Relaxed structures: VHfNbC3

Films of VHfNbC3 with (11-20) faces were cut to different thicknesses. Each has the bulk's composition, and bare surfaces. The in-plane lattice was held at the bulk's, and all atoms relaxed.

The (11-20) surface of VHfNbC3 (P3m1), 4.7 Å film, relaxed in r2SCAN:
18
Lattice="7.5997 0 0 0 5.4513 0 0 0 16.1248" pbc="T T F"
C 2.432 4.627 6.447
C 5.283 0.815 6.526
Hf 3.874 2.671 6.528
C 7.447 2.841 6.515
Nb 1.193 0.921 6.627
V 6.375 4.52 6.836
C 7.592 0.058 8.062
V 6.308 1.749 8.062
C 2.52 1.844 8.062
C 5.103 3.529 8.062
Nb 1.242 3.669 8.062
Hf 3.824 5.421 8.062
V 6.375 4.52 9.288
Nb 1.193 0.921 9.498
C 5.283 0.815 9.599
Hf 3.874 2.671 9.597
C 7.447 2.841 9.61
C 2.432 4.627 9.678

The (11-20) surface of VHfNbC3 (P3m1), 4.7 Å film, relaxed in PBEsol:
18
Lattice="7.5482 0 0 0 5.4125 0 0 0 16.1248" pbc="T T F"
C 5.259 0.788 6.517
Hf 3.846 2.678 6.533
C 7.401 2.777 6.526
C 2.432 4.574 6.46
Nb 1.157 0.93 6.639
V 6.325 4.504 6.813
C 7.515 0.043 8.062
C 2.495 1.834 8.062
V 6.285 1.766 8.062
C 5.091 3.527 8.062
Nb 1.235 3.646 8.062
Hf 3.797 5.396 8.062
V 6.325 4.504 9.312
Nb 1.157 0.93 9.486
C 5.259 0.788 9.608
Hf 3.846 2.678 9.591
C 7.401 2.777 9.598
C 2.432 4.574 9.665

The (11-20) surface of VHfNbC3 (P3m1), 6.2 Å film, relaxed in r2SCAN:
24
Lattice="7.5997 0 0 0 5.4513 0 0 0 17.6871" pbc="T T F"
C 2.45 4.596 6.441
C 5.305 0.795 6.548
Hf 3.846 2.749 6.478
C 7.455 2.802 6.589
Nb 1.209 0.877 6.659
V 6.348 4.547 6.892
C 2.521 1.834 7.937
V 6.337 1.805 7.867
Nb 1.24 3.646 7.956
C 5.123 3.594 7.994
Hf 3.818 5.447 8.014
C 7.547 0.017 8.07
C 7.547 2.743 9.617
Nb 1.24 0.92 9.731
C 5.123 0.868 9.693
Hf 3.818 2.721 9.673
V 6.337 4.531 9.82
C 2.521 4.559 9.75
V 6.348 1.821 10.795
Nb 1.209 3.603 11.028
C 7.455 0.076 11.098
C 5.305 3.521 11.139
Hf 3.846 0.023 11.209
C 2.45 1.871 11.247

The (11-20) surface of VHfNbC3 (P3m1), 6.2 Å film, relaxed in PBEsol:
24
Lattice="7.5482 0 0 0 5.4125 0 0 0 17.6871" pbc="T T F"
C 2.426 4.566 6.446
Hf 3.836 2.722 6.501
C 5.276 0.784 6.553
C 7.398 2.782 6.593
Nb 1.183 0.88 6.672
V 6.308 4.513 6.9
V 6.297 1.79 7.929
C 2.499 1.821 7.955
Nb 1.234 3.623 7.976
C 5.098 3.57 8.028
Hf 3.791 5.407 8.018
C 7.491 0.017 8.098
C 7.491 2.723 9.589
Nb 1.234 0.917 9.711
C 5.098 0.864 9.659
Hf 3.791 2.7 9.669
C 2.499 4.528 9.732
V 6.297 4.496 9.758
V 6.308 1.807 10.788
Nb 1.183 3.586 11.015
C 7.398 0.076 11.094
C 5.276 3.49 11.134
Hf 3.836 0.016 11.186
C 2.426 1.859 11.241

The (11-20) surface of VHfNbC3 (P3m1), 7.8 Å film, relaxed in r2SCAN:
30
Lattice="7.5997 0 0 0 5.4513 0 0 0 19.2495" pbc="T T F"
C 2.441 4.605 6.444
Hf 3.888 2.747 6.503
C 7.443 2.835 6.55
C 5.318 0.819 6.559
Nb 1.17 0.882 6.645
V 6.365 4.51 6.871
C 2.504 1.839 7.94
Hf 3.82 0.003 8.004
V 6.303 1.751 8.012
Nb 1.241 3.647 7.985
C 5.152 3.599 8.038
C 7.537 0.001 8.073
C 5.172 0.901 9.625
Nb 1.179 0.968 9.625
Hf 3.84 2.712 9.625
C 7.531 2.744 9.625
C 2.506 4.549 9.625
V 6.402 4.514 9.625
Hf 3.82 0.003 11.246
C 7.537 0.001 11.177
V 6.303 1.751 11.237
C 5.152 3.599 11.212
C 2.504 1.839 11.31
Nb 1.241 3.647 11.265
V 6.365 4.51 12.379
Nb 1.17 0.882 12.604
C 5.318 0.819 12.69
Hf 3.888 2.747 12.747
C 7.443 2.835 12.7
C 2.441 4.605 12.806

The (11-20) surface of VHfNbC3 (P3m1), 7.8 Å film, relaxed in PBEsol:
30
Lattice="7.5482 0 0 0 5.4125 0 0 0 19.2495" pbc="T T F"
Hf 3.874 2.726 6.525
C 2.419 4.564 6.46
C 5.291 0.797 6.562
C 7.384 2.8 6.566
Nb 1.147 0.884 6.665
V 6.319 4.494 6.887
Hf 3.796 0.002 8.01
C 2.488 1.824 7.952
Nb 1.23 3.619 8.002
C 7.484 0.004 8.099
V 6.279 1.763 8.067
C 5.123 3.578 8.064
Nb 1.184 0.946 9.625
C 5.145 0.893 9.625
Hf 3.805 2.691 9.625
C 7.467 2.716 9.625
C 2.481 4.518 9.625
V 6.343 4.488 9.625
Hf 3.796 0.002 11.24
C 7.484 0.004 11.151
V 6.279 1.763 11.183
Nb 1.23 3.619 11.247
C 5.123 3.578 11.185
C 2.488 1.824 11.297
V 6.319 4.494 12.363
Nb 1.147 0.884 12.584
C 5.291 0.797 12.688
Hf 3.874 2.726 12.724
C 7.384 2.8 12.684
C 2.419 4.564 12.79

The (11-20) surface of VHfNbC3 (P3m1), 9.4 Å film, relaxed in r2SCAN:
36
Lattice="7.5997 0 0 0 5.4513 0 0 0 20.8119" pbc="T T F"
C 2.443 4.596 6.439
C 5.329 0.823 6.539
Hf 3.798 2.733 6.454
C 7.441 2.867 6.546
Nb 1.191 0.838 6.623
V 6.375 4.483 6.847
V 6.271 1.738 7.91
C 2.502 1.827 7.94
Nb 1.202 3.616 8.044
C 5.118 3.58 7.962
Hf 3.824 5.439 7.989
C 7.541 0.003 8.067
C 5.204 0.912 9.61
Nb 1.221 0.951 9.614
Hf 3.878 2.724 9.619
C 7.535 2.751 9.648
C 2.508 4.561 9.624
V 6.415 4.621 9.723
V 6.415 1.895 11.089
C 7.535 0.026 11.164
C 2.508 1.835 11.188
C 5.204 3.638 11.202
Nb 1.221 3.676 11.198
Hf 3.878 5.45 11.193
C 7.541 2.728 12.745
Nb 1.202 0.89 12.768
C 5.118 0.854 12.85
Hf 3.824 2.714 12.823
V 6.271 4.463 12.902
C 2.502 4.553 12.872
V 6.375 1.757 13.965
Nb 1.191 3.563 14.189
C 7.441 0.142 14.266
C 5.329 3.549 14.273
Hf 3.798 0.007 14.358
C 2.443 1.87 14.373

The (11-20) surface of VHfNbC3 (P3m1), 9.4 Å film, relaxed in PBEsol:
36
Lattice="7.5482 0 0 0 5.4125 0 0 0 20.8119" pbc="T T F"
Hf 3.871 2.721 6.512
C 7.376 2.823 6.545
C 2.412 4.561 6.464
C 5.3 0.81 6.56
Nb 1.149 0.859 6.649
V 6.326 4.496 6.865
Hf 3.798 0.002 8.001
C 2.485 1.819 7.952
Nb 1.216 3.601 8.014
C 7.482 0 8.101
V 6.279 1.759 8.066
C 5.122 3.578 8.053
Nb 1.181 0.921 9.632
C 5.159 0.896 9.618
Hf 3.83 2.702 9.631
C 7.463 2.714 9.631
C 2.47 4.519 9.614
V 6.337 4.519 9.655
C 7.463 0.008 11.181
C 2.47 1.813 11.197
V 6.337 1.813 11.157
Nb 1.181 3.627 11.18
C 5.159 3.602 11.194
Hf 3.83 5.409 11.18
C 7.482 2.706 12.711
V 6.279 4.466 12.746
Nb 1.216 0.895 12.798
C 5.122 0.872 12.759
Hf 3.798 2.708 12.811
C 2.485 4.526 12.86
V 6.326 1.79 13.947
Nb 1.149 3.566 14.163
Hf 3.871 0.014 14.3
C 7.376 0.116 14.267
C 2.412 1.855 14.348
C 5.3 3.516 14.252
